Crystal record: VPtSSe3 (P3m1)

The starting structure is that of PtSe2 (P-3m1), with 1/2 of the Pt replaced by V and 1/4 of the Se replaced by S in one ordered arrangement.

Method
The geometry is from PBE+D3(BJ) (420 eV cutoff) under symmetry constraints.

Computing times, on virtual CPUs of a shared Intel Xeon (Granite Rapids) server
Method | k-points | One run
PBE+D3(BJ) | 11×11×4 | 3.9 min on 1 CPU
r2SCAN+D3(BJ)-ATM | 11×11×4 | 4.2 min on 2 CPUs
HSE06 | 6×6×2 | 4.3 min on 2 CPUs
One run is the wall time to compute the 6-atom cell from scratch, at fixed geometry with those k-points, plus any analysis of its bands, orbitals and charges, which differs between methods.

A machine-learned potential finds that this structure, once disturbed, distorts and gains at least 8 meV per atom. The density of states is a broadened average over interpolated bands, and can be 20% or more from the value at the Fermi level itself. The formation energy's elemental references include the S8 molecule. Bulk VPtSSe3 was computed with parallel spins. At its relaxed geometry under PBE+D3(BJ), the lower of two antiparallel starts ends within 15 meV per magnetic atom, so the true order is left open. The k-mesh alone can make changes of about 3% in the density of states, so its trend here is hardly resolved. A review of the runs doubts the spin moment per atom from HSE06, as the run may have ended in a false, metastable or unconverged electronic or spin state.

Properties
Method | Formation energy (eV/atom) | Spin moment per atom (μB) | Volume per atom (Å³) | Density of states at E_F (states/eV per atom)
PBE+D3(BJ) | −0.530 | 0.21 | 19.40 | 0.46

It has no band gap in PBE+D3(BJ), and the states at the Fermi level are mainly V d.

Structure
The crystal is trigonal (P3m1). Its primitive cell in extended XYZ format, in Å:
6
Lattice="3.1011 0 -1.7904 -3.1011 0 -1.7904 0 10.481 0" pbc="T T T"
S -1.034 1.322 -1.79
V 0 0.101 0
Se 1.034 3.84 -1.79
Se 1.034 9.091 -1.79
Se -1.034 6.616 -1.79
Pt 0 5.233 0